Orthorhombic WTiSi2 from first principles

The starting structure is that of TiSi (Pnma), with 1/2 of the Ti replaced by W in one ordered arrangement.

Method
Structure relaxed by PBEsol in the program VASP. Relaxed separately: the machine-learned potential PET-OMat-S.

Computing times, on virtual CPUs of a shared server
Method | k-points | One run
PBEsol (VASP) | 10×8×7 | not given
r2SCAN (GPAW) | 10×8×7 | 7.9 min on 8 CPUs
PET-OMat-S | n/a | under 1 s on 1 CPU
One run is the wall time to compute the 8-atom cell from scratch, at fixed geometry with those k-points, plus any analysis of its bands, orbitals and charges, which differs between methods.

A machine-learned potential finds that this structure, once disturbed, distorts and gains at least 14 meV per atom. The density of states is a broadened average over interpolated bands, and can be 20% or more from the value at the Fermi level itself. The k-mesh alone can make changes of about 3% in the density of states, so its trend here is hardly resolved.

Structure
The crystal is orthorhombic (Pmc21). Its primitive cell in fractional coordinates:
a, b, c = 3.924, 4.816, 5.992 Å; α, β, γ = 90°, 90°, 90°
Si 0 0.6048 0.5445
Si 0.5 0.8943 0.4559
Si 0.5 0.1057 0.9559
Si 0 0.3952 0.0445
Ti 0 0.1117 0.6754
Ti 0 0.8883 0.1754
W 0.5 0.388 0.3242
W 0.5 0.612 0.8242

Properties
Property | PBEsol | PET-OMat-S
Formation energy (eV/atom) | −0.448 | −0.393
Volume per atom (Å³) | 14.16 | 14.49
Bulk modulus (GPa) | n/a | 188
Density of states at E_F (states/eV per atom) | 0.70 | n/a

It has no band gap in PBEsol, and the states at the Fermi level are mainly W d and Ti d.

Stability
At 0 K, PET-OMat-S finds it unstable, with imaginary vibration in a supercell of 64 atoms (down to 73i cm⁻¹).